Relaxed structures: Ag2GaAlO4

In Ag2GaAlO4, one Al atom in 4 was replaced by Si, Sc or Zn. All runs used one cell of 32 atoms, in which the atoms and the lattice relaxed.

Ag2GaAlO4 (P-3m1), relaxed in PBEsol (SIESTA):
{"group": "P-3m1", "cell": {"a": 2.943, "c": 12.356}, "sites": [["Ag", "2d", "1/3", "2/3", 0.7467], ["Al", "1b", 0, 0, 0.5], ["Ga", "1a", 0, 0, 0], ["O", "2d", "1/3", "2/3", 0.5766], ["O", "2d", "1/3", "2/3", 0.9163]]}

Si substituting for Al in Ag2GaAlO4 (P-3m1), 1 in 4, relaxed in PBE (VASP):
{"group": "P-3m1", "cell": {"a": 5.908, "c": 12.68}, "sites": [["Ag", "2d", "1/3", "2/3", 0.7466], ["Ag", "6i", 0.1662, 0.3323, 0.2512], ["Al", "3f", 0, 0.5, 0.5], ["Ga", "1a", 0, 0, 0], ["Ga", "3e", 0, 0.5, 0], ["O", "2d", "1/3", "2/3", 0.57], ["O", "2d", "1/3", "2/3", 0.9167], ["O", "6i", 0.157, 0.3139, 0.426], ["O", "6i", 0.1668, 0.3336, 0.0826], ["Si", "1b", 0, 0, 0.5]]}

Si substituting for Al in Ag2GaAlO4 (P-3m1), 1 in 4, relaxed in PBEsol (SIESTA):
{"group": "P-3m1", "cell": {"a": 5.846, "c": 12.563}, "sites": [["Ag", "2d", "1/3", "2/3", 0.7466], ["Ag", "6i", 0.1662, 0.3324, 0.2513], ["Al", "3f", 0, 0.5, 0.5], ["Ga", "1a", 0, 0, 0], ["Ga", "3e", 0, 0.5, 0], ["O", "2d", "1/3", "2/3", 0.5715], ["O", "2d", "1/3", "2/3", 0.9159], ["O", "6i", 0.1572, 0.3145, 0.4252], ["O", "6i", 0.1668, 0.3336, 0.0833], ["Si", "1b", 0, 0, 0.5]]}

Sc substituting for Al in Ag2GaAlO4 (P-3m1), 1 in 4, relaxed in PBE (VASP):
{"group": "P-3m1", "cell": {"a": 6.04, "c": 12.439}, "sites": [["Ag", "2d", "1/3", "2/3", 0.7481], ["Ag", "6i", 0.1679, 0.3359, 0.2524], ["Al", "3f", 0, 0.5, 0.5], ["Ga", "1a", 0, 0, 0], ["Ga", "3e", 0, 0.5, 0], ["O", "2d", "1/3", "2/3", 0.5788], ["O", "2d", "1/3", "2/3", 0.918], ["O", "6i", 0.1665, 0.333, 0.0821], ["O", "6i", 0.178, 0.3559, 0.4224], ["Sc", "1b", 0, 0, 0.5]]}

Sc substituting for Al in Ag2GaAlO4 (P-3m1), 1 in 4, relaxed in PBEsol (SIESTA):
{"group": "P-3m1", "cell": {"a": 5.965, "c": 12.35}, "sites": [["Ag", "2d", "1/3", "2/3", 0.7479], ["Ag", "6i", 0.1679, 0.3359, 0.2521], ["Al", "3f", 0, 0.5, 0.5], ["Ga", "1a", 0, 0, 0], ["Ga", "3e", 0, 0.5, 0], ["O", "2d", "1/3", "2/3", 0.5789], ["O", "2d", "1/3", "2/3", 0.9174], ["O", "6i", 0.1665, 0.3331, 0.0826], ["O", "6i", 0.1774, 0.3548, 0.4216], ["Sc", "1b", 0, 0, 0.5]]}

Zn substituting for Al in Ag2GaAlO4 (P-3m1), 1 in 4, spin-polarized, relaxed in PBE (VASP):
{"group": "P-3m1", "cell": {"a": 6.01, "c": 12.393}, "sites": [["Ag", "2d", "1/3", "2/3", 0.7476], ["Ag", "6i", 0.1689, 0.3378, 0.2537], ["Al", "3f", 0, 0.5, 0.5], ["Ga", "1a", 0, 0, 0], ["Ga", "3e", 0, 0.5, 0], ["O", "2d", "1/3", "2/3", 0.5793], ["O", "2d", "1/3", "2/3", 0.9178], ["O", "6i", 0.1664, 0.3328, 0.083], ["O", "6i", 0.1772, 0.3545, 0.4219], ["Zn", "1b", 0, 0, 0.5]]}

Zn substituting for Al in Ag2GaAlO4 (P-3m1), 1 in 4, spin-polarized, relaxed in PBEsol (SIESTA):
{"group": "P-3m1", "cell": {"a": 5.931, "c": 12.312}, "sites": [["Ag", "2d", "1/3", "2/3", 0.7475], ["Ag", "6i", 0.1686, 0.3373, 0.2536], ["Al", "3f", 0, 0.5, 0.5], ["Ga", "1a", 0, 0, 0], ["Ga", "3e", 0, 0.5, 0], ["O", "2d", "1/3", "2/3", 0.5793], ["O", "2d", "1/3", "2/3", 0.9171], ["O", "6i", 0.1664, 0.3328, 0.0835], ["O", "6i", 0.1762, 0.3525, 0.4212], ["Zn", "1b", 0, 0, 0.5]]}
